Relaxed structures: Ti2Ni2AlSb

Biaxial strain was applied to Ti2Ni2AlSb in the (0001) plane. Positive strain is tensile. Indices refer to the conventional cell of the ordered crystal (R3m). The atoms and the rest of the lattice relaxed, so that the only stress is the imposed one.

Ti2Ni2AlSb (R3m), -1.6% biaxial strain in the (0001) plane, relaxed in PBEsol (VASP):
{"group": "R3m", "cell": {"a": 4.001, "c": 20.292}, "sites": [["Al", "3a", 0, 0, 0.7496], ["Ni", "3a", 0, 0, 0.1229], ["Ni", "3a", 0, 0, 0.628], ["Sb", "3a", 0, 0, 0.2486], ["Ti", "3a", 0, 0, 0.0057], ["Ti", "3a", 0, 0, 0.4952]]}

Ti2Ni2AlSb (R3m), -0.8% biaxial strain in the (0001) plane, relaxed in PBEsol (VASP):
{"group": "R3m", "cell": {"a": 4.034, "c": 20.171}, "sites": [["Al", "3a", 0, 0, 0.7498], ["Ni", "3a", 0, 0, 0.1228], ["Ni", "3a", 0, 0, 0.6277], ["Sb", "3a", 0, 0, 0.249], ["Ti", "3a", 0, 0, 0.0054], ["Ti", "3a", 0, 0, 0.4951]]}

Ti2Ni2AlSb (R3m), +0.8% biaxial strain in the (0001) plane, relaxed in PBEsol (VASP):
{"group": "R3m", "cell": {"a": 4.099, "c": 19.944}, "sites": [["Al", "3a", 0, 0, 0.2497], ["Ni", "3a", 0, 0, 0.3728], ["Ni", "3a", 0, 0, 0.8772], ["Sb", "3a", 0, 0, 0.7502], ["Ti", "3a", 0, 0, 0.5051], ["Ti", "3a", 0, 0, 0.9951]]}

Ti2Ni2AlSb (R3m), +1.6% biaxial strain in the (0001) plane, relaxed in PBEsol (VASP):
{"group": "R3m", "cell": {"a": 4.131, "c": 19.838}, "sites": [["Al", "3a", 0, 0, 0.2494], ["Ni", "3a", 0, 0, 0.3731], ["Ni", "3a", 0, 0, 0.8772], ["Sb", "3a", 0, 0, 0.7497], ["Ti", "3a", 0, 0, 0.5052], ["Ti", "3a", 0, 0, 0.9953]]}

Ti2Ni2AlSb (R3m), +1.6% biaxial strain in the (0001) plane, other dimensions held, relaxed in PBEsol (VASP):
{"group": "R3m", "cell": {"a": 4.131, "c": 20.055}, "sites": [["Al", "3a", 0, 0, 0.2497], ["Ni", "3a", 0, 0, 0.3729], ["Ni", "3a", 0, 0, 0.8772], ["Sb", "3a", 0, 0, 0.7501], ["Ti", "3a", 0, 0, 0.5052], ["Ti", "3a", 0, 0, 0.995]]}
